Computed properties of Ti2Ta2Cr2C3 (C2/m)

This crystal was built from Ti2Ta2Nb2C3 (C2/m; itself made from Ta2C by substitution) by replacing Nb by Cr.

Method
We optimised the atoms and lattice with plane-wave r2SCAN in VASP, keeping the symmetry. We then ran optB86b-vdW (VASP) on the result. For comparison we relaxed it with PBEsol (Quantum ESPRESSO) and the machine-learned potential MACE-MPA-0.

Computing times, on virtual CPUs of a shared Intel Xeon server
Method | k-points | One run
r2SCAN (VASP) | 9×9×4 | not given
r2SCAN (GPAW) | 9×9×4 | 4.3 min on 8 CPUs
PBEsol (Quantum ESPRESSO) | 9×9×4 | not given
optB86b-vdW (VASP) | 9×9×4 | not given
r2SCAN-L (VASP) | 9×9×4 | not given
rSCAN (VASP) | 9×9×4 | not given
MACE-MPA-0 | n/a | under 1 s on 1 CPU
One run is the wall time to compute the 9-atom cell from scratch, at fixed geometry with those k-points, plus any analysis of its bands, orbitals and charges, which differs between methods.

The properties listed below are for a state with no moment on Cr. The formation energy's elemental references include diamond-cubic C. The density of states is a broadened average over interpolated bands, and can be 20% or more from the value at the Fermi level itself.

Properties
Formation energy (eV/atom): r2SCAN gives −0.444, PBEsol gives −0.481, MACE-MPA-0 gives −0.434
Volume per atom (Å³): r2SCAN gives 12.03, PBEsol gives 11.78, MACE-MPA-0 gives 12.21
Bulk modulus (GPa): MACE-MPA-0 gives 189
Density of states at E_F (states/eV per atom): r2SCAN gives 0.38, PBEsol gives 0.47, optB86b-vdW gives 0.45

It has no band gap in r2SCAN, and the states at the Fermi level are mainly Cr d and Ti d.

Stability
At 0 K, MACE-MPA-0 finds no imaginary vibration in a supercell of 72 atoms.

Structure
The crystal is monoclinic (C2/m). Its primitive cell in POSCAR format:
Ti2Ta2Cr2C3
1.0
0 -3.0235 0
-5.1303 1.5118 0.1593
1.7896 0 -7.0333
C Ti Cr Ta
3 2 2 2
Direct
0 0 0
0.6657 0.3314 0.3295
0.3343 0.6686 0.6705
0.3548 0.7095 0.9632
0.6452 0.2905 0.0368
0.0261 0.0523 0.278
0.9739 0.9477 0.722
0.3268 0.6536 0.3753
0.6732 0.3464 0.6247